Relaxed structures: MgMoO4

In MgMoO4, one Mg atom in 8 (site 2 of 2) was replaced by Mn, Cd or Te. All runs used one cell of 48 atoms, in which the atoms and the lattice relaxed.

MgMoO4 (C2/m), relaxed in vdW-DF-cx (SIESTA):
{"group": "C2/m", "cell": {"a": 10.372, "b": 9.358, "c": 7.092, "beta": 107.04}, "sites": [["Mg", "4g", 0, 0.1784, 0], ["Mg", "4i", 0.2014, 0, 0.3585], ["Mo", "4h", 0, 0.2492, 0.5], ["Mo", "4i", 0.2304, 0.5, 0.0939], ["O", "4i", 0.1398, 0, 0.0395], ["O", "4i", 0.1982, 0, 0.6466], ["O", "8j", 0.0421, 0.1517, 0.3044], ["O", "8j", 0.1348, 0.344, 0.0258], ["O", "8j", 0.1416, 0.3548, 0.6113]]}

Mn substituting for Mg (site 2 of 2) in MgMoO4 (C2/m), 1 in 8, spin-polarized, relaxed in HSE06 (our DFT code):
48
Lattice="3.1865 -4.6592 6.7392 3.1865 4.6592 6.7392 -10.3484 0 0.0376" pbc="T T T"
O -8.975 0 0.242
Mo -3.001 0 0.643
O -2.814 0 2.375
Mn -8.952 0 2.461
O -7.335 -1.35 2.68
O -7.335 1.35 2.68
Mo -6.126 -2.334 3.412
Mo -6.126 2.334 3.412
O -4.898 -1.358 4.132
O -4.898 1.358 4.132
Mg -3.347 0 4.342
O 0.775 0 4.41
O -6.986 -3.23 4.707
O -1.817 -1.432 4.694
O -1.817 1.432 4.694
O -6.986 3.23 4.707
Mo 0.997 0 6.137
O -3.381 0 6.511
O -3.328 -3.223 6.561
O 1.85 -1.437 6.561
O 1.85 1.437 6.561
O -3.328 3.223 6.561
Mg 3.175 -2.978 6.726
Mg 3.175 2.978 6.726
Mg -1.995 -1.681 6.76
Mg -1.995 1.681 6.76
O -0.667 -3.226 6.943
O -0.667 3.226 6.943
O -5.837 -1.435 6.967
O -0.603 0 7.026
O -5.837 1.435 6.967
Mo -4.986 0 7.403
O 2.966 -3.209 8.788
O -2.138 -1.424 8.827
O -2.138 1.424 8.827
O 2.966 3.209 8.788
O -4.787 0 9.134
Mg -0.615 0 9.173
O 0.943 -1.331 9.423
O 0.943 1.331 9.423
Mo 2.179 -2.308 10.121
Mo 2.179 2.308 10.121
O 3.428 -1.344 10.82
O 3.428 1.344 10.82
O -1.181 0 11.122
Mg 4.999 0 11.052
Mo -0.986 0 12.854
O 4.97 0 13.215

Mn substituting for Mg (site 2 of 2) in MgMoO4 (C2/m), 1 in 8, spin-polarized, relaxed in PBEsol (our DFT code):
48
Lattice="3.1397 -4.6455 6.7151 3.1397 4.6455 6.7151 -10.3094 0 0.0909" pbc="T T T"
O -8.949 0 0.32
Mo -2.971 0 0.663
O -2.773 0 2.411
Mn -8.931 0 2.514
O -7.385 -1.344 2.696
O -7.385 1.344 2.696
Mo -1.011 -2.318 3.383
Mo -1.011 2.318 3.383
O -4.915 -1.343 4.152
O -4.915 1.343 4.152
Mg -3.363 0 4.358
O 0.735 0 4.355
O -1.839 -1.418 4.711
O -1.839 1.418 4.711
O -6.992 -3.227 4.753
O -6.992 3.227 4.753
Mo 0.951 0 6.109
O 1.808 -1.448 6.541
O -3.385 0 6.512
O 1.808 1.448 6.541
O -3.351 -3.196 6.583
O -3.351 3.196 6.583
Mg 3.138 -2.979 6.712
Mg 3.138 2.979 6.712
Mg -2.019 -1.669 6.76
Mg -2.019 1.669 6.76
O -0.691 -3.202 6.935
O -0.691 3.202 6.935
O -5.845 -1.445 6.983
O -0.649 0 7.019
O -5.845 1.445 6.983
Mo -4.986 0 7.425
O 2.951 -3.229 8.764
O -2.186 -1.416 8.812
O -2.186 1.416 8.812
O 2.951 3.229 8.764
O -4.782 0 9.171
Mg -0.658 0 9.165
O 0.891 -1.338 9.379
O 0.891 1.338 9.379
Mo -3.008 -2.31 10.145
Mo -3.008 2.31 10.145
O 3.374 -1.342 10.81
O 3.374 1.342 10.81
Mg 4.925 0 11.023
O -1.259 0 11.102
Mo -1.06 0 12.85
O 4.908 0 13.177

Mn substituting for Mg (site 2 of 2) in MgMoO4 (C2/m), 1 in 8, spin-polarized, relaxed in r2SCAN (our DFT code):
48
Lattice="3.1459 -4.641 6.716 3.1459 4.641 6.716 -10.3261 0 0.0892" pbc="T T T"
O -8.964 0 0.303
Mo -2.982 0 0.662
O -2.789 0 2.409
Mn -8.946 0 2.503
O -7.368 -1.348 2.698
O -7.368 1.348 2.698
O -4.904 -1.351 4.161
O -4.904 1.351 4.161
Mg -3.362 0 4.36
O 0.726 0 4.369
O -1.839 -1.419 4.712
O -1.839 1.419 4.712
O -6.999 -3.223 4.752
O -6.999 3.223 4.752
Mo 0.952 0 6.115
O 1.809 -1.449 6.542
O -3.396 0 6.514
O 1.809 1.449 6.542
O -3.357 -3.192 6.575
O -3.357 3.192 6.575
Mg 3.137 -2.974 6.707
Mg 3.137 2.974 6.707
Mg -2.023 -1.667 6.761
Mg -2.023 1.667 6.761
O -0.693 -3.197 6.935
O -0.693 3.197 6.935
O -5.856 -1.446 6.992
O -0.648 0 7.022
O -5.856 1.446 6.992
Mo -4.998 0 7.427
O 2.933 -3.214 8.755
O -2.18 -1.414 8.812
O -2.18 1.414 8.812
O 2.933 3.214 8.755
O -4.787 0 9.171
Mg -0.661 0 9.161
O 0.885 -1.333 9.389
O 0.885 1.333 9.389
Mo 2.128 -2.317 10.099
Mo 2.128 2.317 10.099
Mo -2.994 -2.305 10.151
Mo -2.994 2.305 10.151
O 3.385 -1.343 10.806
O 3.385 1.343 10.806
Mg 4.937 0 11.024
O -1.262 0 11.097
Mo -1.059 0 12.844
O 4.909 0 13.174

Mn substituting for Mg (site 2 of 2) in MgMoO4 (C2/m), 1 in 8, spin-polarized, relaxed in r2SCAN+rVV10 (our DFT code):
48
Lattice="3.1185 -4.618 6.6859 3.1185 4.618 6.6859 -10.2912 0 0.1147" pbc="T T T"
O -8.937 0 0.326
Mo -2.968 0 0.67
O -2.771 0 2.418
Mn -8.922 0 2.515
O -7.354 -1.344 2.698
O -7.354 1.344 2.698
Mo -1.022 -2.305 3.375
Mo -1.022 2.305 3.375
O -4.893 -1.347 4.167
O -4.893 1.347 4.167
O 0.695 0 4.343
Mg -3.361 0 4.358
O -1.845 -1.41 4.707
O -1.845 1.41 4.707
O -6.988 -3.209 4.76
O -6.988 3.209 4.76
Mo 0.928 0 6.09
O 1.783 -1.449 6.516
O -3.397 0 6.5
O 1.783 1.449 6.516
O -3.366 -3.17 6.564
O -3.366 3.17 6.564
Mg 3.11 -2.963 6.677
Mg -2.033 -1.656 6.744
Mg -2.033 1.656 6.744
Mg 3.11 2.963 6.677
O -0.705 -3.175 6.912
O -0.705 3.175 6.912
O -5.85 -1.446 6.982
O -0.667 0 7.001
O -5.85 1.446 6.982
Mo -4.993 0 7.417
O 2.901 -3.202 8.713
O 2.901 3.202 8.713
O -2.194 -1.405 8.782
O -2.194 1.405 8.782
Mg -0.681 0 9.129
O -4.778 0 9.162
O 0.853 -1.329 9.348
O 0.853 1.329 9.348
Mo -3.009 -2.286 10.125
Mo -3.009 2.286 10.125
O 3.352 -1.339 10.769
O 3.352 1.339 10.769
Mg 4.894 0 10.978
O -1.301 0 11.055
Mo -1.093 0 12.802
O 4.863 0 13.118

Cd substituting for Mg (site 2 of 2) in MgMoO4 (C2/m), 1 in 8, relaxed in HSE06 (our DFT code):
48
Lattice="3.2229 -4.6673 6.7748 3.2229 4.6673 6.7748 -10.4248 0 0.018" pbc="T T T"
O -9.059 0 0.158
Mo -3.034 0 0.633
Cd -8.997 0 2.447
O -2.858 0 2.367
O -7.267 -1.363 2.674
O -7.267 1.363 2.674
O -4.878 -1.388 4.172
O -4.878 1.388 4.172
Mg -3.351 0 4.356
O 0.732 0 4.495
O -1.826 -1.438 4.711
O -1.826 1.438 4.711
Mo 1.005 0 6.205
O -3.4 0 6.545
O -3.354 -3.233 6.568
O 1.867 -1.44 6.607
O 1.867 1.44 6.607
O -3.354 3.233 6.568
Mg 3.19 -2.973 6.741
Mg 3.19 2.973 6.741
Mg -2.005 -1.688 6.79
Mg -2.005 1.688 6.79
O -0.671 -3.238 6.967
O -5.873 -1.436 6.993
O -5.873 1.436 6.993
O -0.671 3.238 6.967
O -0.601 0 7.076
Mo -5.016 0 7.424
O 2.933 -3.181 8.805
O 2.933 3.181 8.805
O -2.1 -1.416 8.867
O -2.1 1.416 8.867
O -4.81 0 9.153
Mg -0.599 0 9.21
O 0.955 -1.314 9.497
O 0.955 1.314 9.497
Mo -2.879 -2.307 10.211
Mo 2.195 -2.298 10.174
Mo -2.879 2.307 10.211
Mo 2.195 2.298 10.174
O 3.468 -1.35 10.857
O 3.468 1.35 10.857
Mg 5.053 0 11.097
O -1.179 0 11.156
O -3.804 -1.432 11.48
O -3.804 1.432 11.48
Mo -0.975 0 12.888
O 5.01 0 13.269

Cd substituting for Mg (site 2 of 2) in MgMoO4 (C2/m), 1 in 8, relaxed in PBEsol (our DFT code):
48
Lattice="3.1904 -4.6534 6.7601 3.1904 4.6534 6.7601 -10.4141 0 0.0629" pbc="T T T"
O -9.067 0 0.202
Mo -3.016 0 0.651
O -2.838 0 2.401
Cd -8.994 0 2.487
O -7.284 -1.36 2.685
O -7.284 1.36 2.685
O -4.886 -1.385 4.208
O -4.886 1.385 4.208
Mg -3.367 0 4.378
O 0.668 0 4.463
O -1.851 -1.425 4.735
O -1.851 1.425 4.735
Mo 0.959 0 6.19
O -3.383 -3.208 6.588
O 1.831 -1.45 6.595
O -3.411 0 6.555
O 1.831 1.45 6.595
O -3.383 3.208 6.588
Mg 3.159 -2.973 6.728
Mg 3.159 2.973 6.728
Mg -2.032 -1.677 6.799
Mg -2.032 1.677 6.799
O -0.695 -3.214 6.964
O -5.896 -1.447 7.012
O -5.896 1.447 7.012
O -0.695 3.214 6.964
O -0.647 0 7.077
Mo -5.029 0 7.446
O 2.901 -3.188 8.78
O 2.901 3.188 8.78
O -2.132 -1.404 8.86
O -2.132 1.404 8.86
O -4.814 0 9.19
Mg -0.633 0 9.208
O 0.911 -1.314 9.478
O 0.911 1.314 9.478
Mo -2.923 -2.283 10.221
Mo 2.155 -2.312 10.167
Mo -2.923 2.283 10.221
Mo 2.155 2.312 10.167
O 3.433 -1.349 10.858
O 3.433 1.349 10.858
O -1.258 0 11.143
Mg 5.003 0 11.08
O -3.859 -1.418 11.506
O -3.859 1.418 11.506
Mo -1.044 0 12.891
O 4.965 0 13.245

Cd substituting for Mg (site 2 of 2) in MgMoO4 (C2/m), 1 in 8, relaxed in r2SCAN (our DFT code):
48
Lattice="3.1884 -4.6468 6.7548 3.1884 4.6468 6.7548 -10.419 0 0.0683" pbc="T T T"
O -9.067 0 0.203
Mo -3.02 0 0.653
O -2.846 0 2.402
Cd -9.001 0 2.488
O -7.282 -1.36 2.688
O -7.282 1.36 2.688
O -4.882 -1.387 4.211
O -4.882 1.387 4.211
Mg -3.369 0 4.379
O 0.664 0 4.464
O -1.853 -1.425 4.733
O -1.853 1.425 4.733
Mo 0.958 0 6.188
O -3.387 -3.201 6.582
O 1.827 -1.451 6.589
O -3.42 0 6.554
O 1.827 1.451 6.589
O -3.387 3.201 6.582
Mg 3.155 -2.969 6.721
Mg 3.155 2.969 6.721
Mg -2.036 -1.674 6.796
Mg -2.036 1.674 6.796
O -0.698 -3.207 6.961
O -5.902 -1.448 7.019
O -5.902 1.448 7.019
O -0.698 3.207 6.961
O -0.648 0 7.075
Mo -5.037 0 7.448
O 2.887 -3.18 8.771
O 2.887 3.18 8.771
O -2.136 -1.404 8.856
O -2.136 1.404 8.856
O -4.817 0 9.19
Mg -0.642 0 9.202
O 0.898 -1.313 9.473
O 0.898 1.313 9.473
Mo -2.925 -2.28 10.219
Mo 2.147 -2.305 10.159
Mo -2.925 2.28 10.219
Mo 2.147 2.305 10.159
O 3.433 -1.35 10.845
O 3.433 1.35 10.845
O -1.266 0 11.135
Mg 5.001 0 11.071
O -3.865 -1.419 11.503
O -3.865 1.419 11.503
Mo -1.049 0 12.882
O 4.956 0 13.233

Cd substituting for Mg (site 2 of 2) in MgMoO4 (C2/m), 1 in 8, relaxed in r2SCAN+rVV10 (our DFT code):
48
Lattice="3.1613 -4.6215 6.7229 3.1613 4.6215 6.7229 -10.3869 0 0.0947" pbc="T T T"
O -9.043 0 0.226
Mo -3.006 0 0.661
O -2.833 0 2.411
Cd -8.977 0 2.504
O -7.266 -1.356 2.685
O -7.266 1.356 2.685
O -4.873 -1.383 4.221
O -4.873 1.383 4.221
Mg -3.37 0 4.378
O 0.624 0 4.435
O -1.861 -1.416 4.729
O -1.861 1.416 4.729
Mo 0.931 0 6.159
O -3.424 0 6.54
O -3.397 -3.177 6.569
O 1.8 -1.45 6.557
O 1.8 1.45 6.557
O -3.397 3.177 6.569
Mg 3.128 -2.957 6.689
Mg 3.128 2.957 6.689
Mg -2.048 -1.662 6.778
Mg -2.048 1.662 6.778
O -0.709 -3.183 6.935
O -0.709 3.183 6.935
O -5.9 -1.448 7.012
O -5.9 1.448 7.012
O -0.668 0 7.052
Mo -5.035 0 7.438
O 2.853 -3.169 8.727
O 2.853 3.169 8.727
O -2.149 -1.395 8.824
O -2.149 1.395 8.824
O -4.806 0 9.179
Mg -0.662 0 9.168
O 0.869 -1.309 9.431
O 0.869 1.309 9.431
Mo 2.115 -2.301 10.119
Mo 2.115 2.301 10.119
Mo -2.94 -2.26 10.191
Mo -2.94 2.26 10.191
O 3.403 -1.347 10.804
O 3.403 1.347 10.804
Mg 4.958 0 11.023
O -1.309 0 11.09
O -3.886 -1.41 11.476
O -3.886 1.41 11.476
Mo -1.084 0 12.838
O 4.911 0 13.173

Cd substituting for Mg (site 2 of 2) in MgMoO4 (C2/m), 1 in 8, relaxed in vdW-DF-cx (SIESTA):
48
Lattice="3.2119 -4.6813 6.7995 3.2119 4.6813 6.7995 -10.4926 0 0.0673" pbc="T T T"
O -9.143 0 0.213
Mo -3.037 0 0.648
O -2.858 0 2.41
Cd -9.061 0 2.516
O -7.338 -1.376 2.677
O -7.338 1.376 2.677
Mo -1.041 -2.348 3.427
Mo -1.041 2.348 3.427
O -4.935 -1.401 4.262
O -4.935 1.401 4.262
Mg -3.399 0 4.404
O 0.627 0 4.486
O -1.87 -1.428 4.761
O -1.87 1.428 4.761
Mo 0.959 0 6.222
O -3.422 -3.221 6.646
O 1.833 -1.464 6.631
O -3.433 0 6.593
O 1.833 1.464 6.631
O -3.422 3.221 6.646
Mg 3.183 -3.005 6.77
Mg -2.048 -1.675 6.842
Mg -2.048 1.675 6.842
Mg 3.183 3.005 6.77
O -0.691 -3.228 6.983
O -0.691 3.228 6.983
O -5.933 -1.462 7.06
O -0.659 0 7.123
O -5.933 1.462 7.06
Mo -5.064 0 7.494
O 2.911 -3.228 8.833
O 2.911 3.228 8.833
O -2.147 -1.407 8.921
O -2.147 1.407 8.921
O -4.82 0 9.247
Mg -0.633 0 9.27
O 0.924 -1.331 9.513
O 0.924 1.331 9.513
Mo -2.953 -2.295 10.284
Mo -2.953 2.295 10.284
O 3.463 -1.373 10.933
O 3.463 1.373 10.933
Mg 5.038 0 11.145
O -1.287 0 11.218
O -3.894 -1.42 11.575
O -3.894 1.42 11.575
Mo -1.06 0 12.979
O 5.006 0 13.32

Te substituting for Mg (site 2 of 2) in MgMoO4 (C2/m), 1 in 8, relaxed in HSE06 (our DFT code):
48
Lattice="3.3314 -4.6423 6.7651 3.3314 4.6423 6.7651 -10.6586 0 -0.0375" pbc="T T T"
O -9.274 0 0.135
Mo -3.137 0 0.583
O -3.047 0 2.32
Te -9.127 0 2.46
O -7.035 -1.207 2.708
O -7.035 1.207 2.708
Mo -6.054 -2.367 3.465
Mo -6.054 2.367 3.465
O -4.793 -1.497 4.279
O -4.793 1.497 4.279
Mg -3.387 0 4.355
O 0.781 0 4.382
O -7.154 -3.191 4.646
O -7.154 3.191 4.646
O -1.839 -1.427 4.702
O -1.839 1.427 4.702
Mo 1.02 0 6.153
O -3.431 -3.226 6.538
O 1.916 -1.413 6.547
O -3.468 0 6.535
O 1.916 1.413 6.547
O -3.431 3.226 6.538
Mg 3.258 -2.949 6.716
Mg 3.258 2.949 6.716
Mg -2.049 -1.701 6.769
Mg -2.049 1.701 6.769
O -0.674 -3.223 6.88
O -0.674 3.223 6.88
O -6.01 -1.431 6.969
O -0.567 0 7.004
O -6.01 1.431 6.969
Mo -5.117 0 7.366
O 2.806 -3.25 8.739
O 2.806 3.25 8.739
O -2.033 -1.398 8.821
O -2.033 1.398 8.821
O -4.87 0 9.081
Mg -0.564 0 9.159
O 0.971 -1.287 9.477
O 0.971 1.287 9.477
Mo 2.222 -2.284 10.116
Mo 2.222 2.284 10.116
O 3.572 -1.372 10.708
O 3.572 1.372 10.708
Mg 5.196 0 11.044
O -1.198 0 11.105
Mo -0.958 0 12.834
O 5.132 0 13.187

Te substituting for Mg (site 2 of 2) in MgMoO4 (C2/m), 1 in 8, relaxed in PBEsol (our DFT code):
48
Lattice="3.279 -4.6207 6.7509 3.279 4.6207 6.7509 -10.6257 0 0.0291" pbc="T T T"
O -9.251 0 0.206
Mo -3.104 0 0.612
O -3.019 0 2.368
Te -9.115 0 2.52
O -7.082 -1.205 2.725
O -7.082 1.205 2.725
Mo -6.078 -2.374 3.501
Mo -6.078 2.374 3.501
O -4.816 -1.488 4.326
O -4.816 1.488 4.326
Mg -3.408 0 4.384
O 0.731 0 4.374
O -7.188 -3.185 4.701
O -1.862 -1.411 4.731
O -1.862 1.411 4.731
O -7.188 3.185 4.701
Mo 0.959 0 6.163
O -3.454 -3.194 6.559
O 1.868 -1.424 6.56
O -3.478 0 6.553
O 1.868 1.424 6.56
O -3.454 3.194 6.559
Mg 3.207 -2.943 6.703
Mg 3.207 2.943 6.703
Mg -2.077 -1.679 6.785
Mg -2.077 1.679 6.785
O -0.702 -3.193 6.887
O -0.702 3.193 6.887
O -6.026 -1.446 7.009
O -0.644 0 7.021
O -6.026 1.446 7.009
Mo -5.128 0 7.401
O 2.785 -3.259 8.734
O 2.785 3.259 8.734
O -2.094 -1.39 8.826
O -2.094 1.39 8.826
O -4.874 0 9.131
Mg -0.625 0 9.164
O 0.906 -1.286 9.456
O 0.906 1.286 9.456
Mo 2.159 -2.291 10.116
Mo 2.159 2.291 10.116
O 3.518 -1.367 10.715
O 3.518 1.367 10.715
Mg 5.118 0 11.025
O -1.308 0 11.098
Mo -1.046 0 12.843
O 5.065 0 13.179

Te substituting for Mg (site 2 of 2) in MgMoO4 (C2/m), 1 in 8, relaxed in r2SCAN (our DFT code):
48
Lattice="3.2897 -4.619 6.7476 3.2897 4.619 6.7476 -10.6416 0 0.0199" pbc="T T T"
O -9.273 0 0.186
Mo -3.116 0 0.608
O -3.04 0 2.362
Te -9.124 0 2.516
O -7.053 -1.202 2.719
O -7.053 1.202 2.719
Mo -6.067 -2.371 3.498
Mo -6.067 2.371 3.498
O -4.805 -1.493 4.329
O -4.805 1.493 4.329
Mg -3.406 0 4.382
O 0.726 0 4.366
O -7.189 -3.18 4.689
O -1.86 -1.412 4.726
O -1.86 1.412 4.726
O -7.189 3.18 4.689
Mo 0.966 0 6.153
O 1.873 -1.424 6.543
O -3.482 0 6.548
O 1.873 1.424 6.543
O -3.459 -3.192 6.557
O -3.459 3.192 6.557
Mg 3.212 -2.944 6.696
Mg 3.212 2.944 6.696
Mg -2.077 -1.68 6.78
Mg -2.077 1.68 6.78
O -0.699 -3.191 6.877
O -0.699 3.191 6.877
O -6.036 -1.446 7.005
O -0.63 0 7.015
O -6.036 1.446 7.005
Mo -5.136 0 7.393
O 2.767 -3.252 8.718
O 2.767 3.252 8.718
O -2.078 -1.389 8.818
O -2.078 1.389 8.818
O -4.872 0 9.119
Mg -0.617 0 9.157
O 0.906 -1.286 9.454
O 0.906 1.286 9.454
Mo 2.167 -2.285 10.107
Mo 2.167 2.285 10.107
O 3.533 -1.367 10.698
O 3.533 1.367 10.698
Mg 5.137 0 11.018
O -1.292 0 11.092
Mo -1.035 0 12.837
O 5.074 0 13.163

Te substituting for Mg (site 2 of 2) in MgMoO4 (C2/m), 1 in 8, relaxed in r2SCAN+rVV10 (our DFT code):
48
Lattice="3.2592 -4.5918 6.7128 3.2592 4.5918 6.7128 -10.6067 0 0.051" pbc="T T T"
O -9.246 0 0.22
Mo -3.099 0 0.617
O -3.034 0 2.373
Te -9.1 0 2.535
O -7.035 -1.195 2.713
O -7.035 1.195 2.713
Mo -6.058 -2.365 3.503
Mo -6.058 2.365 3.503
O -4.799 -1.488 4.341
O 0.682 0 4.343
O -4.799 1.488 4.341
Mg -3.409 0 4.38
O -7.188 -3.161 4.693
O -1.867 -1.401 4.719
O -1.867 1.401 4.719
O -7.188 3.161 4.693
Mo 0.934 0 6.128
O -3.466 -3.166 6.546
O 1.843 -1.424 6.514
O -3.485 0 6.533
O 1.843 1.424 6.514
O -3.466 3.166 6.546
Mg 3.181 -2.931 6.661
Mg 3.181 2.931 6.661
O -0.711 -3.165 6.847
Mg -2.089 -1.665 6.761
Mg -2.089 1.665 6.761
O -0.711 3.165 6.847
O -6.034 -1.447 7
O -0.657 0 6.994
O -6.034 1.447 7
Mo -5.134 0 7.381
O 2.731 -3.242 8.672
O 2.731 3.242 8.672
O -2.096 -1.379 8.785
O -2.096 1.379 8.785
O -4.86 0 9.105
Mg -0.642 0 9.122
O 0.873 -1.281 9.407
O 0.873 1.281 9.407
Mo 2.132 -2.279 10.063
Mo 2.132 2.279 10.063
O 3.5 -1.363 10.652
O 3.5 1.363 10.652
O -1.339 0 11.048
Mg 5.091 0 10.963
Mo -1.074 0 12.794
O 5.025 0 13.098
